Relaxed structures: CaMgSe2

In CaMgSe2, every Mg atom was replaced by Cd or Pb. Each began in the structure of CaMgSe2, and the atoms and the lattice relaxed within its symmetry.

CaMgSe2 (P4/mmm), relaxed in vdW-DF-cx (SIESTA):
{"group": "P4/mmm", "cell": {"a": 4.057, "c": 5.74}, "sites": [["Ca", "1a", 0, 0, 0], ["Mg", "1d", 0.5, 0.5, 0.5], ["Se", "1b", 0, 0, 0.5], ["Se", "1c", 0.5, 0.5, 0]]}

CaCdSe2 (P4/mmm), unstable to distortion according to a learned potential, relaxed in PBEsol (VASP):
{"group": "P4/mmm", "cell": {"a": 4.073, "c": 5.779}, "sites": [["Ca", "1a", 0, 0, 0], ["Cd", "1d", 0.5, 0.5, 0.5], ["Se", "1b", 0, 0, 0.5], ["Se", "1c", 0.5, 0.5, 0]]}

CaCdSe2 (P4/mmm), unstable to distortion according to a learned potential, relaxed in vdW-DF-cx (SIESTA):
{"group": "P4/mmm", "cell": {"a": 4.105, "c": 5.813}, "sites": [["Ca", "1a", 0, 0, 0], ["Cd", "1d", 0.5, 0.5, 0.5], ["Se", "1b", 0, 0, 0.5], ["Se", "1c", 0.5, 0.5, 0]]}

CaPbSe2 (P4/mmm), relaxed in r2SCAN (VASP):
{"group": "P4/mmm", "cell": {"a": 4.296, "c": 6.075}, "sites": [["Ca", "1a", 0, 0, 0], ["Pb", "1d", 0.5, 0.5, 0.5], ["Se", "1b", 0, 0, 0.5], ["Se", "1c", 0.5, 0.5, 0]]}

CaPbSe2 (P4/mmm), relaxed in vdW-DF-cx (SIESTA):
{"group": "P4/mmm", "cell": {"a": 4.289, "c": 6.065}, "sites": [["Ca", "1a", 0, 0, 0], ["Pb", "1d", 0.5, 0.5, 0.5], ["Se", "1b", 0, 0, 0.5], ["Se", "1c", 0.5, 0.5, 0]]}

CaCdSe2 (P4/mmm), held on the lattice of CaMgSe2, relaxed in r2SCAN (VASP):
{"group": "P4/mmm", "cell": {"a": 4.053, "c": 5.736}, "sites": [["Ca", "1a", 0, 0, 0], ["Cd", "1d", 0.5, 0.5, 0.5], ["Se", "1b", 0, 0, 0.5], ["Se", "1c", 0.5, 0.5, 0]]}

CaCdSe2 (P4/mmm), held on the lattice of CaMgSe2, relaxed in PBEsol (VASP):
{"group": "P4/mmm", "cell": {"a": 4.021, "c": 5.693}, "sites": [["Ca", "1a", 0, 0, 0], ["Cd", "1d", 0.5, 0.5, 0.5], ["Se", "1b", 0, 0, 0.5], ["Se", "1c", 0.5, 0.5, 0]]}

CaCdSe2 (P4/mmm), held on the lattice of CaMgSe2, relaxed in vdW-DF-cx (SIESTA):
{"group": "P4/mmm", "cell": {"a": 4.057, "c": 5.74}, "sites": [["Ca", "1a", 0, 0, 0], ["Cd", "1d", 0.5, 0.5, 0.5], ["Se", "1b", 0, 0, 0.5], ["Se", "1c", 0.5, 0.5, 0]]}
